Relaxed structures: La2Ru6SiGe3

Biaxial strain was applied to La2Ru6SiGe3 in the (0001) plane. Positive strain is tensile. The atoms and the rest of the lattice relaxed, so that the only stress is the imposed one.

La2Ru6SiGe3 (P-6m2), -1.2% biaxial strain in the (0001) plane, relaxed in PBEsol (VASP):
{"group": "P-6m2", "cell": {"a": 5.545, "c": 7.527}, "sites": [["Ge", "1c", "1/3", "2/3", 0], ["Ge", "1d", "1/3", "2/3", 0.5], ["Ge", "1f", "2/3", "1/3", 0.5], ["La", "1a", 0, 0, 0], ["La", "1b", 0, 0, 0.5], ["Ru", "6n", 0.5014, 0.0028, 0.2462], ["Si", "1e", "2/3", "1/3", 0]]}

La2Ru6SiGe3 (P-6m2), -2.4% biaxial strain in the (0001) plane, relaxed in PBEsol (VASP):
{"group": "P-6m2", "cell": {"a": 5.478, "c": 7.605}, "sites": [["Ge", "1c", "1/3", "2/3", 0], ["Ge", "1d", "1/3", "2/3", 0.5], ["Ge", "1f", "2/3", "1/3", 0.5], ["La", "1a", 0, 0, 0], ["La", "1b", 0, 0, 0.5], ["Ru", "6n", 0.5013, 0.0025, 0.2464], ["Si", "1e", "2/3", "1/3", 0]]}

La2Ru6SiGe3 (P-6m2), -3.6% biaxial strain in the (0001) plane, relaxed in PBEsol (VASP):
{"group": "P-6m2", "cell": {"a": 5.41, "c": 7.705}, "sites": [["Ge", "1c", "1/3", "2/3", 0], ["Ge", "1d", "1/3", "2/3", 0.5], ["Ge", "1f", "2/3", "1/3", 0.5], ["La", "1a", 0, 0, 0], ["La", "1b", 0, 0, 0.5], ["Ru", "6n", 0.5011, 0.0022, 0.2466], ["Si", "1e", "2/3", "1/3", 0]]}

La2Ru6SiGe3 (P-6m2), -3.6% biaxial strain in the (0001) plane, other dimensions held, relaxed in PBEsol (VASP):
{"group": "P-6m2", "cell": {"a": 5.41, "c": 7.455}, "sites": [["Ge", "1c", "1/3", "2/3", 0], ["Ge", "1d", "1/3", "2/3", 0.5], ["Ge", "1f", "2/3", "1/3", 0.5], ["La", "1a", 0, 0, 0], ["La", "1b", 0, 0, 0.5], ["Ru", "6n", 0.5012, 0.0024, 0.2465], ["Si", "1e", "2/3", "1/3", 0]]}
